Monoclinic Sn5SiP6 from first principles

Sn5SiP6 was derived from GeP (R3m) by replacing Ge by Sn, then replacing 16.7% of the Sn by Si in an ordered pattern.

Our DFT code relaxed the cell in r2SCAN+rVV10, with our DFT code's soft PAW datasets, plane waves to 500 eV, Gaussian smearing of 0.1 eV. That geometry also served for the hybrid HSE06 (VASP). A copy was also relaxed with rVV10 (our DFT code).

Computing times, on virtual CPUs of a shared AMD EPYC server
Method | k-points | One run
r2SCAN+rVV10 (our DFT code) | 5×5×4 | 99 s on 1 CPU
rVV10 (our DFT code) | 5×5×4 | 70 s on 1 CPU
r2SCAN (VASP) | 5×5×4 | not given
HSE06 (VASP) | 6×6×4 | not given
One run is the wall time to compute the 12-atom cell from scratch, at fixed geometry with those k-points, plus any analysis of its bands, orbitals and charges, which differs between methods. HSE06 (VASP) takes its exact exchange from every second k-point along each axis.

The formation energy's elemental references include orthorhombic P. The density of states is a broadened average over interpolated bands, and can be 20% or more from the value at the Fermi level itself.

The crystal is monoclinic (Cm). Its primitive cell in POSCAR format:
Sn5SiP6
1.0
-5.7706 -3.3316 -0.0016
5.7705 -3.3315 0.0008
1.9253 1.1116 7.9783
P Si Sn
6 1 5
Direct
0.3594 0.3054 0.1624
0.7494 0 0.1627
0.054 0.6946 0.1624
0.844 0.6763 0.5348
0.1678 0.3237 0.5348
0.5227 0 0.5349
0.0113 0 0.0333
0.3428 0.6672 0.0278
0.6756 0.3328 0.0278
0.5571 0.3331 0.6725
0.9007 0 0.701
0.2241 0.6669 0.6725

At 0 K, r2SCAN+rVV10 finds no imaginary vibration at the zone centre. Its r2SCAN+rVV10 energy of mixing from SnP and SiP in the R3m structure is +18 meV/atom.

Property | Method and value
Band gap (eV) | r2SCAN+rVV10 gives 0.09, HSE06 gives 0.47, rVV10 gives 0.00
Formation energy (eV/atom) | r2SCAN+rVV10 gives 0.007, rVV10 gives 0.026
Volume per atom (Å³) | r2SCAN+rVV10 gives 25.56, rVV10 gives 26.42
Bulk modulus (GPa) | rVV10 gives 36
Density of states within 0.4 eV of E_F (states/eV per atom) | rVV10 gives 0.13
Shear modulus (GPa) | rVV10 gives 21